Relaxed structures: RhCu7

One point defect at a time was put into RhCu7: Cu vacancy (next to 12 Cu); Rh-on-Cu antisite (next to 10 Cu and 2 Rh); H interstitial. The perfect cell has 32 atoms. Its lattice was held, and the atoms relaxed.

A neutral Cu vacancy (next to 12 Cu) in RhCu7 (Fm-3m), 32-atom cell, relaxed in r2SCAN:
{"group": "Pm-3m", "cell": {"a": 7.233}, "sites": [["Cu", "3d", 0, 0, 0.5], ["Cu", "12i", 0, 0.2504, 0.2504], ["Cu", "12j", 0.2514, 0.2514, 0.5], ["Rh", "1a", 0, 0, 0], ["Rh", "3c", 0, 0.5, 0.5]]}

A neutral Cu vacancy (next to 12 Cu) in RhCu7 (Fm-3m), 32-atom cell, relaxed in PBEsol:
{"group": "Pm-3m", "cell": {"a": 7.204}, "sites": [["Cu", "3d", 0, 0, 0.5], ["Cu", "12i", 0, 0.2504, 0.2504], ["Cu", "12j", 0.2517, 0.2517, 0.5], ["Rh", "1a", 0, 0, 0], ["Rh", "3c", 0, 0.5, 0.5]]}

A neutral Rh-on-Cu antisite (next to 10 Cu and 2 Rh) in RhCu7 (Fm-3m), 32-atom cell, relaxed in r2SCAN:
{"group": "Cmmm", "cell": {"a": 10.228, "b": 10.228, "c": 7.233}, "sites": [["Cu", "2b", 0, 0.5, 0], ["Cu", "2c", 0, 0.5, 0.5], ["Cu", "2d", 0, 0, 0.5], ["Cu", "4e", 0.25, 0.25, 0], ["Cu", "4f", 0.25, 0.25, 0.5], ["Cu", "4g", 0.2457, 0.5, 0], ["Cu", "4j", 0, 0.2505, 0.5], ["Cu", "16r", 0.1243, 0.3752, 0.25], ["Cu", "16r", 0.1263, 0.1258, 0.2522], ["Rh", "2a", 0, 0, 0], ["Rh", "4h", 0.2483, 0.5, 0.5], ["Rh", "4i", 0, 0.2514, 0]]}

A neutral Rh-on-Cu antisite (next to 10 Cu and 2 Rh) in RhCu7 (Fm-3m), 32-atom cell, relaxed in PBEsol:
{"group": "Cmmm", "cell": {"a": 10.188, "b": 10.188, "c": 7.204}, "sites": [["Cu", "2b", 0, 0.5, 0], ["Cu", "2c", 0, 0.5, 0.5], ["Cu", "2d", 0, 0, 0.5], ["Cu", "4e", 0.25, 0.25, 0], ["Cu", "4f", 0.25, 0.25, 0.5], ["Cu", "4g", 0.2458, 0.5, 0], ["Cu", "4j", 0, 0.2505, 0.5], ["Cu", "16r", 0.1243, 0.3752, 0.2499], ["Cu", "16r", 0.1263, 0.1257, 0.2521], ["Rh", "2a", 0, 0, 0], ["Rh", "4h", 0.2483, 0.5, 0.5], ["Rh", "4i", 0, 0.2511, 0]]}

A neutral H interstitial in RhCu7 (Fm-3m), 32-atom cell, relaxed in r2SCAN:
{"group": "P4mm", "cell": {"a": 7.233, "c": 7.233}, "sites": [["Cu", "1a", 0, 0, 0.5009], ["Cu", "1b", 0.5, 0.5, 0.5061], ["Cu", "2c", 0, 0.5, 0.9984], ["Cu", "4d", 0.249, 0.249, 0.9992], ["Cu", "4d", 0.2494, 0.2494, 0.5015], ["Cu", "4e", 0, 0.2487, 0.2507], ["Cu", "4e", 0, 0.2494, 0.7503], ["Cu", "4f", 0.2427, 0.5, 0.2507], ["Cu", "4f", 0.2494, 0.5, 0.7501], ["H", "1b", 0.5, 0.5, 0.2334], ["Rh", "1a", 0, 0, 0.0002], ["Rh", "1b", 0.5, 0.5, 0.9988], ["Rh", "2c", 0, 0.5, 0.5018]]}

A neutral H interstitial in RhCu7 (Fm-3m), 32-atom cell, relaxed in PBEsol:
{"group": "P4mm", "cell": {"a": 7.204, "c": 7.204}, "sites": [["Cu", "1a", 0, 0, 0.5009], ["Cu", "1b", 0.5, 0.5, 0.5058], ["Cu", "2c", 0, 0.5, 0.9985], ["Cu", "4d", 0.249, 0.249, 0.9992], ["Cu", "4d", 0.2494, 0.2494, 0.5013], ["Cu", "4e", 0, 0.2487, 0.2507], ["Cu", "4e", 0, 0.2494, 0.7502], ["Cu", "4f", 0.2429, 0.5, 0.2505], ["Cu", "4f", 0.2493, 0.5, 0.7502], ["H", "1b", 0.5, 0.5, 0.236], ["Rh", "1a", 0, 0, 0.0001], ["Rh", "1b", 0.5, 0.5, 0.9984], ["Rh", "2c", 0, 0.5, 0.5017]]}
